Monoclinic Re3MoS5Se3 from first principles

This crystal was modelled from Mo4S5Se3 (Pm; itself made from MoS2 by substitution) by replacing 75% of the Mo by Re in an ordered pattern.

Method
Structure relaxed by PBE+D3(BJ) in the program VASP.

Computing times, on virtual CPUs of a shared server
Method | k-points | One run
PBE+D3(BJ) (VASP) | 6×9×3 | 4.8 min on 2 CPUs
r2SCAN+rVV10 (VASP) | 6×9×3 | 6.6 min on 4 CPUs
One run is the wall time to compute the 12-atom cell from scratch, at fixed geometry with those k-points, plus any analysis of its bands, orbitals and charges, which differs between methods.

A machine-learned potential finds that this structure, once disturbed, distorts and gains at least 6 meV per atom. The density of states is a broadened average over interpolated bands, and can be 20% or more from the value at the Fermi level itself. The formation energy's elemental references include the S8 molecule.

Properties
Formation energy (eV/atom): PBE+D3(BJ) gives −0.470
Volume per atom (Å³): PBE+D3(BJ) gives 18.10
Density of states within 0.4 eV of E_F (states/eV per atom): PBE+D3(BJ) gives 0.36

It has no band gap in PBE+D3(BJ).

Structure
data_Re3MoS5Se3
_symmetry_space_group_name_H-M 'Pm'
_symmetry_Int_Tables_number 6
_cell_length_a 5.614
_cell_length_b 3.102
_cell_length_c 12.472
_cell_angle_alpha 90
_cell_angle_beta 90.71
_cell_angle_gamma 90
loop_
_atom_site_label
_atom_site_fract_x
_atom_site_fract_y
_atom_site_fract_z
S1 0.6748 0.5 0.6054
S2 0.8356 0 0.3762
S3 0.8296 0 0.1373
S4 0.1583 0 0.6299
S5 0.3342 0.5 0.3866
Se1 0.6759 0.5 0.8928
Se2 0.1609 0 0.867
Se3 0.3249 0.5 0.1114
Re1 0.6409 0.5 0.2568
Re2 0.7996 0 0.7394
Mo1 0.182 0 0.2571
Re3 0.3833 0.5 0.7401